Relaxed structures: Ti5S8

In Ti5S8, one S atom in 16 (site 2 of 3) was replaced by N or Cl. All runs used one cell of 26 atoms, in which the atoms and the lattice relaxed.

Ti5S8 (C2/m), relaxed in PBEsol (Quantum ESPRESSO):
{"group": "C2/m", "cell": {"a": 11.451, "b": 6.733, "c": 8.13, "beta": 134.24}, "sites": [["S", "4i", 0.0405, 0, 0.3336], ["S", "4i", 0.0433, 0.5, 0.3321], ["S", "8j", 0.2065, 0.2521, 0.1707], ["Ti", "2a", 0, 0, 0], ["Ti", "4h", 0, 0.2625, 0.5], ["Ti", "4i", 0.2451, 0.5, 0.9908]]}

N substituting for S (site 2 of 3) in Ti5S8 (C2/m), 1 in 16, relaxed in PBEsol (Quantum ESPRESSO):
26
Lattice="-0.0778 6.6716 -0.0169 -5.6322 0.051 5.8508 5.6615 -0.0816 5.7584" pbc="T T T"
S -1.446 0.019 1.961
S -1.396 3.349 1.963
Ti 2.744 5.051 2.85
Ti 2.799 1.57 2.904
S 1.255 6.619 3.825
S 1.366 3.294 3.881
S 4.235 4.904 4.735
S 4.229 1.56 4.823
S -1.444 5.061 4.782
S -1.37 1.75 4.863
Ti 5.567 6.568 5.743
Ti 2.853 3.265 5.827
Ti -2.844 3.385 5.786
Ti 2.616 6.422 5.773
Ti -2.791 0.064 5.889
Ti 0.199 3.69 5.968
S 1.315 1.607 6.742
N 1.693 4.789 6.671
S -4.296 1.73 6.825
S -4.348 5.009 6.805
S -1.353 0.044 7.778
S -1.41 3.366 7.762
Ti 2.641 4.834 8.428
Ti 2.795 1.671 8.701
S 1.326 6.582 9.614
S 1.337 3.266 9.653

Cl substituting for S (site 2 of 3) in Ti5S8 (C2/m), 1 in 16, relaxed in PBEsol (Quantum ESPRESSO):
26
Lattice="-0.002 6.7575 -0.0136 -5.6676 -0.01 5.8159 5.8125 -0.0135 5.8353" pbc="T T T"
S -1.422 3.393 1.908
S -1.48 6.741 1.904
Ti 2.899 5.167 2.926
Ti -2.783 4.964 3.059
S 1.45 0.014 3.888
S 1.486 3.392 3.88
S -1.339 1.652 4.813
S 4.471 1.706 4.793
S 4.372 5.055 4.844
S -1.31 5.069 4.862
Ti 2.967 0.119 5.7
Ti 2.98 3.249 5.793
Ti -2.811 3.34 5.793
Ti 0.031 3.303 5.801
Ti 5.806 6.726 5.823
Ti -2.799 -0.006 5.902
S -4.286 1.687 6.816
S 1.463 1.659 6.807
S -4.268 5.048 6.818
Cl 1.504 5.066 6.81
S -1.313 -0.01 7.76
S -1.348 3.373 7.764
Ti -2.765 1.608 8.695
Ti 2.975 1.761 8.712
S 1.532 3.359 9.731
S 1.588 6.726 9.704

Cl substituting for S (site 2 of 3) in Ti5S8 (C2/m), 1 in 16, relaxed in r2SCAN (VASP):
26
Lattice="-0.0003 6.9063 -0.0144 -5.7007 -0.0122 5.9237 5.863 -0.0127 5.9596" pbc="T T T"
S -1.46 3.472 1.948
S -1.523 6.893 1.922
Ti 2.928 5.291 2.994
Ti -2.785 5.07 3.14
S 1.498 0.014 3.968
S 1.547 3.464 3.981
S -1.365 1.701 4.907
S 4.496 1.731 4.898
S -1.325 5.166 4.964
S 4.381 5.187 4.958
Ti 2.994 0.141 5.823
Ti 3.028 3.304 5.914
Ti -2.824 3.408 5.893
Ti 0.019 3.365 5.911
Ti 5.856 6.877 5.943
Ti -2.806 -0.012 6.019
S -4.283 1.704 6.939
S 1.5 1.717 6.941
S -4.263 5.177 6.943
Cl 1.529 5.16 6.939
S -1.384 3.442 7.9
S -1.338 6.887 7.9
Ti -2.774 1.627 8.846
Ti 3.005 1.813 8.882
S 1.586 3.44 9.921
S 1.651 6.871 9.912
